Relaxed structures: Mg3ZnO4

Films of Mg3ZnO4 with (100) faces were cut to different thicknesses. Each has the bulk's composition, and bare surfaces. Indices refer to the conventional cell of the ordered crystal (P4/nmm). On the cubic axes of the simpler crystal in which Mg and Zn aren't told apart, (100) is of the type {110}. The in-plane lattice was held at the bulk's, and all atoms relaxed.

Mg3ZnO4 (P4/nmm), relaxed in HSE06:
{"group": "P4/nmm", "origin": 2, "cell": {"a": 2.986, "c": 16.875}, "sites": [["Mg", "2c", 0.25, 0.25, 0.4381], ["Mg", "2c", 0.25, 0.25, 0.6871], ["Mg", "2c", 0.25, 0.25, 0.9368], ["O", "2c", 0.25, 0.25, 0.0615], ["O", "2c", 0.25, 0.25, 0.3143], ["O", "2c", 0.25, 0.25, 0.5622], ["O", "2c", 0.25, 0.25, 0.812], ["Zn", "2c", 0.25, 0.25, 0.1879]]}

Mg3ZnO4 (P4/nmm), relaxed in r2SCAN+rVV10:
{"group": "P4/nmm", "origin": 2, "cell": {"a": 2.979, "c": 16.839}, "sites": [["Mg", "2c", 0.25, 0.25, 0.438], ["Mg", "2c", 0.25, 0.25, 0.6874], ["Mg", "2c", 0.25, 0.25, 0.9367], ["O", "2c", 0.25, 0.25, 0.0615], ["O", "2c", 0.25, 0.25, 0.3141], ["O", "2c", 0.25, 0.25, 0.5623], ["O", "2c", 0.25, 0.25, 0.8121], ["Zn", "2c", 0.25, 0.25, 0.1878]]}

The (100) surface of Mg3ZnO4 (P4/nmm), 4.5 Å film, relaxed in HSE06:
24
Lattice="2.9862 0 0 0 16.8748 0 0 0 15.9915" pbc="T T F"
O 0 1.106 6.547
Zn 0 3.177 6.548
O 0 5.249 6.547
O 0 13.723 6.532
Mg 0 7.349 6.618
O 0 9.453 6.556
Mg 0 11.572 6.631
Mg 0 15.867 6.63
Mg 1.493 1.151 7.996
O 1.493 3.179 7.996
Mg 1.493 5.21 7.996
O 1.493 7.338 7.996
Mg 1.493 9.446 7.996
O 1.493 11.538 7.996
Zn 1.493 13.723 7.996
O 1.493 15.915 7.996
O 0 1.106 9.445
Zn 0 3.177 9.444
O 0 5.249 9.444
Mg 0 7.349 9.373
O 0 9.453 9.436
Mg 0 11.572 9.36
Mg 0 15.867 9.361
O 0 13.723 9.459

The (100) surface of Mg3ZnO4 (P4/nmm), 4.5 Å film, relaxed in PBEsol:
24
Lattice="2.9915 0 0 0 16.8956 0 0 0 15.9915" pbc="T T F"
O 0 1.123 6.542
Zn 0 3.182 6.538
O 0 5.241 6.542
O 0 13.745 6.533
Mg 0 7.348 6.602
O 0 9.459 6.551
Mg 0 11.588 6.622
Mg 0 15.894 6.619
Mg 1.496 1.167 7.996
O 1.496 3.185 7.996
Mg 1.496 5.204 7.996
O 1.496 7.335 7.996
Mg 1.496 9.45 7.996
O 1.496 11.549 7.996
Zn 1.496 13.745 7.996
O 1.496 15.949 7.996
O 0 1.123 9.449
O 0 5.241 9.449
Mg 0 7.348 9.39
O 0 9.459 9.44
Mg 0 11.588 9.37
Mg 0 15.894 9.373
Zn 0 3.182 9.454
O 0 13.745 9.458

The (100) surface of Mg3ZnO4 (P4/nmm), 4.5 Å film, relaxed in r2SCAN:
24
Lattice="2.9865 0 0 0 16.8775 0 0 0 15.9915" pbc="T T F"
O 0 1.115 6.549
Zn 0 3.178 6.541
O 0 5.242 6.55
O 0 13.729 6.537
Mg 0 7.345 6.61
O 0 9.451 6.559
Mg 0 11.574 6.626
Mg 0 15.875 6.624
Mg 1.493 1.16 7.996
O 1.493 3.181 7.996
Mg 1.493 5.204 7.996
O 1.493 7.333 7.996
Mg 1.493 9.443 7.996
O 1.493 11.538 7.996
Zn 1.493 13.728 7.996
O 1.493 15.926 7.996
O 0 1.115 9.442
O 0 5.242 9.442
Mg 0 7.345 9.381
O 0 9.451 9.433
Mg 0 11.574 9.365
Mg 0 15.875 9.367
Zn 0 3.178 9.45
O 0 13.729 9.455

The (100) surface of Mg3ZnO4 (P4/nmm), 4.5 Å film, relaxed in r2SCAN+rVV10:
24
Lattice="2.9795 0 0 0 16.8391 0 0 0 15.9915" pbc="T T F"
O 0 1.112 6.55
Zn 0 3.171 6.541
O 0 5.229 6.55
O 0 13.698 6.536
Mg 0 7.328 6.609
O 0 9.431 6.559
Mg 0 11.55 6.624
Mg 0 15.838 6.622
Mg 1.49 1.156 7.996
O 1.49 3.173 7.996
Mg 1.49 5.192 7.996
O 1.49 7.316 7.996
Mg 1.49 9.423 7.996
O 1.49 11.514 7.996
Zn 1.49 13.697 7.996
O 1.49 15.888 7.996
O 0 1.112 9.442
O 0 5.229 9.442
Mg 0 7.328 9.383
O 0 9.431 9.433
Mg 0 11.55 9.367
Mg 0 15.838 9.369
Zn 0 3.171 9.451
O 0 13.698 9.455

The (100) surface of Mg3ZnO4 (P4/nmm), 6.0 Å film, relaxed in HSE06:
32
Lattice="2.9862 0 0 0 16.8748 0 0 0 17.4872" pbc="T T F"
O 0 13.72 6.449
O 0 9.448 6.548
O 0 1.118 6.583
O 0 5.247 6.605
Mg 0 11.557 6.636
Zn 0 3.179 6.659
Mg 0 7.357 6.686
Mg 0 15.874 6.656
Zn 1.493 13.712 7.779
Mg 1.493 1.116 7.916
Mg 1.493 5.233 7.936
Mg 1.493 9.469 7.875
O 1.493 11.555 7.915
O 1.493 15.878 7.929
O 1.493 7.365 7.983
O 1.493 3.173 8.057
O 0 13.702 9.43
O 0 9.509 9.504
O 0 0.997 9.558
O 0 5.319 9.572
Mg 0 7.406 9.612
Mg 0 11.642 9.551
Mg 0 15.759 9.572
Zn 0 3.162 9.709
Mg 1.493 1.001 10.831
Mg 1.493 9.518 10.801
Zn 1.493 13.695 10.828
Mg 1.493 5.318 10.851
O 1.493 7.426 10.939
O 1.493 11.628 10.882
O 1.493 15.757 10.904
O 1.493 3.155 11.038

The (100) surface of Mg3ZnO4 (P4/nmm), 6.0 Å film, relaxed in PBEsol:
32
Lattice="2.9915 0 0 0 16.8956 0 0 0 17.4872" pbc="T T F"
O 0 13.744 6.426
O 0 9.447 6.536
O 0 1.151 6.589
O 0 5.229 6.62
Mg 0 11.572 6.606
Mg 0 15.903 6.634
Zn 0 3.186 6.669
Mg 0 7.35 6.675
Zn 1.496 13.733 7.761
Mg 1.496 1.13 7.935
Mg 1.496 9.477 7.871
O 1.496 11.565 7.898
O 1.496 15.912 7.918
Mg 1.496 5.226 7.966
O 1.496 7.365 7.989
O 1.496 3.176 8.104
O 0 13.72 9.383
O 0 9.531 9.498
Mg 0 11.669 9.521
O 0 0.983 9.569
O 0 5.33 9.589
Mg 0 7.419 9.616
Mg 0 15.766 9.552
Zn 0 3.162 9.726
Mg 1.496 9.545 10.812
Zn 1.496 13.71 10.818
Mg 1.496 0.992 10.853
Mg 1.496 5.324 10.881
O 1.496 11.667 10.867
O 1.496 15.744 10.898
O 1.496 7.449 10.951
O 1.496 3.152 11.061

The (100) surface of Mg3ZnO4 (P4/nmm), 6.0 Å film, relaxed in r2SCAN:
32
Lattice="2.9865 0 0 0 16.8775 0 0 0 17.4872" pbc="T T F"
O 0 13.726 6.443
O 0 9.443 6.547
O 0 1.136 6.592
O 0 5.234 6.619
Mg 0 11.56 6.62
Mg 0 15.88 6.644
Zn 0 3.181 6.662
Mg 0 7.35 6.681
Zn 1.493 13.717 7.777
Mg 1.493 1.121 7.929
Mg 1.493 9.469 7.876
O 1.493 11.555 7.907
O 1.493 15.889 7.924
Mg 1.493 5.227 7.956
O 1.493 7.362 7.987
O 1.493 3.172 8.083
O 0 13.705 9.404
O 0 9.516 9.5
Mg 0 11.65 9.532
O 0 0.989 9.563
O 0 5.323 9.58
Mg 0 7.409 9.612
Mg 0 15.756 9.558
Zn 0 3.161 9.71
Mg 1.493 0.997 10.843
Mg 1.493 9.528 10.806
Zn 1.493 13.697 10.825
Mg 1.493 5.317 10.867
O 1.493 7.434 10.94
O 1.493 11.644 10.868
O 1.493 15.742 10.895
O 1.493 3.152 11.044

The (100) surface of Mg3ZnO4 (P4/nmm), 6.0 Å film, relaxed in r2SCAN+rVV10:
32
Lattice="2.9795 0 0 0 16.8391 0 0 0 17.4872" pbc="T T F"
O 0 13.695 6.445
O 0 9.423 6.549
O 0 1.133 6.594
O 0 5.22 6.62
Mg 0 11.537 6.618
Mg 0 15.842 6.642
Zn 0 3.173 6.661
Mg 0 7.333 6.679
Zn 1.49 13.686 7.784
Mg 1.49 1.118 7.934
Mg 1.49 9.448 7.88
O 1.49 11.53 7.911
O 1.49 15.852 7.928
Mg 1.49 5.215 7.961
O 1.49 7.345 7.99
O 1.49 3.164 8.086
O 0 13.675 9.401
O 0 9.495 9.497
Mg 0 11.624 9.527
O 0 0.987 9.559
O 0 5.309 9.576
Mg 0 7.391 9.607
Mg 0 15.721 9.553
Zn 0 3.153 9.703
Mg 1.49 0.997 10.845
Mg 1.49 9.506 10.808
Zn 1.49 13.666 10.826
Mg 1.49 5.302 10.869
O 1.49 7.416 10.938
O 1.49 11.619 10.867
O 1.49 15.706 10.894
O 1.49 3.144 11.042

The (100) surface of Mg3ZnO4 (P4/nmm), 7.5 Å film, relaxed in HSE06:
40
Lattice="2.9862 0 0 0 16.8748 0 0 0 18.9829" pbc="T T F"
O 0 13.712 6.518
O 0 1.102 6.558
Zn 0 3.176 6.569
O 0 5.251 6.557
O 0 9.466 6.57
Mg 0 7.369 6.651
Mg 0 11.561 6.668
Mg 0 15.862 6.661
Mg 1.493 1.121 7.94
Mg 1.493 5.234 7.933
Mg 1.493 9.458 7.947
Zn 1.493 13.717 7.892
O 1.493 3.177 7.986
O 1.493 7.356 7.974
O 1.493 11.553 7.986
O 1.493 15.883 7.969
O 0 1.054 9.491
Zn 0 3.176 9.491
O 0 5.292 9.491
Mg 0 7.357 9.491
O 0 9.46 9.491
Mg 0 11.609 9.491
O 0 13.722 9.491
Mg 0 15.829 9.491
Mg 1.493 1.121 11.043
O 1.493 3.177 10.997
Mg 1.493 5.234 11.05
O 1.493 7.356 11.009
Mg 1.493 9.458 11.036
O 1.493 11.553 10.996
O 1.493 15.883 11.014
Zn 1.493 13.717 11.091
Mg 0 7.369 12.331
Mg 0 11.561 12.315
Mg 0 15.862 12.322
O 0 1.102 12.425
Zn 0 3.176 12.414
O 0 5.251 12.426
O 0 9.466 12.412
O 0 13.712 12.465

The (100) surface of Mg3ZnO4 (P4/nmm), 7.5 Å film, relaxed in PBEsol:
40
Lattice="2.9915 0 0 0 16.8956 0 0 0 18.9829" pbc="T T F"
O 0 13.732 6.515
O 0 1.12 6.554
Zn 0 3.179 6.559
O 0 5.239 6.551
Mg 0 7.37 6.631
O 0 9.477 6.562
Mg 0 15.887 6.645
Mg 0 11.579 6.654
Mg 1.496 1.133 7.945
Mg 1.496 5.229 7.937
Mg 1.496 9.467 7.946
Zn 1.496 13.738 7.89
O 1.496 3.18 7.998
O 1.496 7.358 7.969
O 1.496 11.568 7.987
O 1.496 15.909 7.966
O 0 1.051 9.491
Zn 0 3.179 9.491
O 0 5.299 9.491
Mg 0 7.362 9.491
O 0 9.469 9.491
Mg 0 11.632 9.491
O 0 13.743 9.491
Mg 0 15.845 9.491
Mg 1.496 1.133 11.037
O 1.496 3.18 10.985
Mg 1.496 5.229 11.046
O 1.496 7.358 11.014
Mg 1.496 9.467 11.037
O 1.496 11.568 10.996
O 1.496 15.909 11.017
Zn 1.496 13.738 11.093
Mg 0 11.579 12.329
Mg 0 15.887 12.337
O 0 1.12 12.429
Zn 0 3.179 12.424
O 0 5.239 12.432
Mg 0 7.37 12.352
O 0 9.477 12.421
O 0 13.732 12.468

The (100) surface of Mg3ZnO4 (P4/nmm), 7.5 Å film, relaxed in r2SCAN:
40
Lattice="2.9865 0 0 0 16.8775 0 0 0 18.9829" pbc="T T F"
O 0 13.716 6.522
O 0 1.111 6.562
Zn 0 3.176 6.563
O 0 5.242 6.56
Mg 0 7.366 6.642
O 0 9.467 6.572
Mg 0 11.566 6.661
Mg 0 15.867 6.653
Mg 1.493 1.127 7.945
Mg 1.493 5.229 7.938
Mg 1.493 9.458 7.948
Zn 1.493 13.722 7.896
O 1.493 3.177 7.994
O 1.493 7.353 7.973
O 1.493 11.555 7.988
O 1.493 15.89 7.969
O 0 1.052 9.491
Zn 0 3.176 9.491
O 0 5.294 9.491
Mg 0 7.356 9.491
O 0 9.459 9.491
Mg 0 11.613 9.491
O 0 13.726 9.491
Mg 0 15.832 9.491
Mg 1.493 1.127 11.038
O 1.493 3.177 10.989
Mg 1.493 5.229 11.045
O 1.493 7.353 11.01
Mg 1.493 9.458 11.035
O 1.493 11.555 10.994
O 1.493 15.89 11.014
Zn 1.493 13.722 11.087
Mg 0 7.366 12.341
Mg 0 11.566 12.322
Mg 0 15.867 12.33
O 0 1.111 12.421
Zn 0 3.176 12.42
O 0 5.242 12.423
O 0 9.467 12.411
O 0 13.716 12.461

The (100) surface of Mg3ZnO4 (P4/nmm), 7.5 Å film, relaxed in r2SCAN+rVV10:
40
Lattice="2.9795 0 0 0 16.8391 0 0 0 18.9829" pbc="T T F"
O 0 13.685 6.524
O 0 1.108 6.565
Zn 0 3.168 6.565
O 0 5.229 6.563
Mg 0 7.348 6.642
O 0 9.446 6.575
Mg 0 11.542 6.661
Mg 0 15.829 6.653
Mg 1.49 1.123 7.95
Mg 1.49 5.217 7.943
Zn 1.49 13.691 7.903
O 1.49 3.169 7.998
O 1.49 7.337 7.977
Mg 1.49 9.438 7.952
O 1.49 11.53 7.992
O 1.49 15.852 7.973
O 0 1.048 9.491
Zn 0 3.168 9.491
O 0 5.282 9.491
Mg 0 7.34 9.491
O 0 9.44 9.491
Mg 0 11.586 9.491
O 0 13.695 9.491
Mg 0 15.796 9.491
Mg 1.49 1.123 11.033
O 1.49 3.169 10.984
Mg 1.49 5.217 11.04
O 1.49 7.337 11.006
Mg 1.49 9.438 11.031
O 1.49 11.53 10.991
O 1.49 15.852 11.01
Zn 1.49 13.691 11.08
Mg 0 7.348 12.341
Mg 0 11.542 12.322
Mg 0 15.829 12.33
O 0 1.108 12.418
Zn 0 3.168 12.418
O 0 5.229 12.42
O 0 9.446 12.408
O 0 13.685 12.459
